Relaxed structures: S

Biaxial strain was applied to pure S in the (11-20) plane. Positive strain is tensile. The atoms and the rest of the lattice relaxed, so that the only stress is the imposed one.

S (P3221), +1.5% biaxial strain in the (11-20) plane, relaxed in HSE06+D3 (VASP):
{"group": "C2", "cell": {"a": 14.115, "b": 7.969, "c": 4.391, "beta": 90.0}, "sites": [["S", "2a", 0, 0.8961, 0], ["S", "4c", 0.0509, 0.0521, 0.6666], ["S", "4c", 0.1192, 0.4395, 0.2448], ["S", "4c", 0.1609, 0.6029, 0.5784], ["S", "4c", 0.2201, 0.4574, 0.9117]]}

S (P3221), +1.5% biaxial strain in the (11-20) plane, relaxed in rev-vdW-DF2 (Quantum ESPRESSO) (doubtful: it relaxed to a cell whose proportions differ from the given one's by over 8%):
{"group": "C2", "cell": {"a": 13.164, "b": 7.421, "c": 4.467, "beta": 90.0}, "sites": [["S", "2a", 0, 0.8859, 0], ["S", "4c", 0.0565, 0.0588, 0.6666], ["S", "4c", 0.1166, 0.4286, 0.2367], ["S", "4c", 0.1575, 0.612, 0.5708], ["S", "4c", 0.2274, 0.4577, 0.904]]}

S (P3221), +1.5% biaxial strain in the (11-20) plane, relaxed in r2SCAN+D3(BJ) (VASP):
{"group": "C2", "cell": {"a": 13.258, "b": 7.472, "c": 4.42, "beta": 90.0}, "sites": [["S", "2a", 0, 0.8889, 0], ["S", "4c", 0.0549, 0.0571, 0.6666], ["S", "4c", 0.1182, 0.4301, 0.2386], ["S", "4c", 0.1576, 0.6091, 0.5727], ["S", "4c", 0.226, 0.4594, 0.906]]}

S (P3221), +1.5% biaxial strain in the (11-20) plane, relaxed in LDA (VASP) (doubtful: it relaxed to a cell whose proportions differ from the given one's by over 8%):
{"group": "C2", "cell": {"a": 12.58, "b": 7.085, "c": 4.392, "beta": 90.0}, "sites": [["S", "2a", 0, 0.8821, 0], ["S", "4c", 0.0585, 0.0614, 0.6666], ["S", "4c", 0.1115, 0.4348, 0.2578], ["S", "4c", 0.1639, 0.6173, 0.5922], ["S", "4c", 0.2276, 0.4454, 0.9253]]}

S (P3221), +3% biaxial strain in the (11-20) plane, relaxed in HSE06+D3 (VASP):
{"group": "C2", "cell": {"a": 14.323, "b": 7.911, "c": 4.456, "beta": 90.0}, "sites": [["S", "2a", 0, 0.8968, 0], ["S", "4c", 0.0498, 0.0526, 0.6666], ["S", "4c", 0.1203, 0.4383, 0.2387], ["S", "4c", 0.1599, 0.6023, 0.5726], ["S", "4c", 0.2189, 0.4584, 0.9059]]}

S (P3221), +3% biaxial strain in the (11-20) plane, relaxed in rev-vdW-DF2 (Quantum ESPRESSO) (doubtful: it relaxed to a cell whose proportions differ from the given one's by over 8%):
{"group": "C2", "cell": {"a": 13.359, "b": 7.35, "c": 4.533, "beta": 90.0}, "sites": [["S", "2a", 0, 0.8872, 0], ["S", "4c", 0.0552, 0.0599, 0.6665], ["S", "4c", 0.118, 0.4278, 0.2337], ["S", "4c", 0.1577, 0.6112, 0.5685], ["S", "4c", 0.2266, 0.4574, 0.9015]]}

S (P3221), +3% biaxial strain in the (11-20) plane, relaxed in r2SCAN+D3(BJ) (VASP):
{"group": "C2", "cell": {"a": 13.453, "b": 7.4, "c": 4.486, "beta": 90.0}, "sites": [["S", "2a", 0, 0.89, 0], ["S", "4c", 0.0537, 0.0582, 0.6665], ["S", "4c", 0.1202, 0.4288, 0.2353], ["S", "4c", 0.1577, 0.6082, 0.57], ["S", "4c", 0.2256, 0.4598, 0.9031]]}

S (P3221), +3% biaxial strain in the (11-20) plane, relaxed in LDA (VASP) (doubtful: it relaxed to a cell whose proportions differ from the given one's by over 8%):
{"group": "C2", "cell": {"a": 12.766, "b": 7.004, "c": 4.457, "beta": 90.0}, "sites": [["S", "2a", 0, 0.8839, 0], ["S", "4c", 0.0573, 0.0633, 0.6665], ["S", "4c", 0.1154, 0.4305, 0.2498], ["S", "4c", 0.1626, 0.6158, 0.5851], ["S", "4c", 0.2288, 0.4485, 0.9179]]}

S (P3221), +4.5% biaxial strain in the (11-20) plane, relaxed in HSE06+D3 (VASP):
{"group": "C2", "cell": {"a": 14.532, "b": 7.831, "c": 4.521, "beta": 90.0}, "sites": [["S", "2a", 0, 0.8975, 0], ["S", "4c", 0.0487, 0.0534, 0.6664], ["S", "4c", 0.122, 0.4355, 0.2323], ["S", "4c", 0.1582, 0.6016, 0.5664], ["S", "4c", 0.2182, 0.4607, 0.8996]]}

S (P3221), +4.5% biaxial strain in the (11-20) plane, relaxed in rev-vdW-DF2 (Quantum ESPRESSO) (doubtful: it relaxed to a cell whose proportions differ from the given one's by over 8%):
{"group": "C2", "cell": {"a": 13.553, "b": 7.274, "c": 4.599, "beta": 90.0}, "sites": [["S", "2a", 0, 0.8887, 0], ["S", "4c", 0.0541, 0.0614, 0.6664], ["S", "4c", 0.1191, 0.428, 0.2323], ["S", "4c", 0.1587, 0.6107, 0.5677], ["S", "4c", 0.2256, 0.4556, 0.9004]]}

S (P3221), +4.5% biaxial strain in the (11-20) plane, relaxed in r2SCAN+D3(BJ) (VASP):
{"group": "C2", "cell": {"a": 13.649, "b": 7.332, "c": 4.551, "beta": 90.0}, "sites": [["S", "2a", 0, 0.8913, 0], ["S", "4c", 0.0525, 0.0594, 0.6665], ["S", "4c", 0.1212, 0.4294, 0.235], ["S", "4c", 0.1591, 0.6078, 0.5702], ["S", "4c", 0.2247, 0.4579, 0.9031]]}

S (P3221), +4.5% biaxial strain in the (11-20) plane, other dimensions held, relaxed in HSE06+D3 (VASP):
{"group": "C2", "cell": {"a": 14.532, "b": 8.029, "c": 4.521, "beta": 90.0}, "sites": [["S", "2a", 0, 0.8993, 0], ["S", "4c", 0.0486, 0.0515, 0.6666], ["S", "4c", 0.1214, 0.4377, 0.2317], ["S", "4c", 0.1579, 0.5996, 0.5654], ["S", "4c", 0.2175, 0.4616, 0.8987]]}

S (P3221), +4.5% biaxial strain in the (11-20) plane, other dimensions held, relaxed in rev-vdW-DF2 (Quantum ESPRESSO) (doubtful: it relaxed to a cell whose proportions differ from the given one's by over 8%):
{"group": "C2", "cell": {"a": 13.553, "b": 7.488, "c": 4.599, "beta": 90.0}, "sites": [["S", "2a", 0, 0.8902, 0], ["S", "4c", 0.0539, 0.0583, 0.6665], ["S", "4c", 0.1181, 0.4314, 0.2364], ["S", "4c", 0.159, 0.6089, 0.5708], ["S", "4c", 0.2244, 0.4563, 0.9039]]}

S (P3221), +4.5% biaxial strain in the (11-20) plane, other dimensions held, relaxed in r2SCAN+D3(BJ) (VASP):
{"group": "C2", "cell": {"a": 13.649, "b": 7.541, "c": 4.551, "beta": 90.0}, "sites": [["S", "2a", 0, 0.893, 0], ["S", "4c", 0.0524, 0.0567, 0.6666], ["S", "4c", 0.1199, 0.4332, 0.2401], ["S", "4c", 0.1597, 0.6061, 0.5744], ["S", "4c", 0.2235, 0.4575, 0.9076]]}
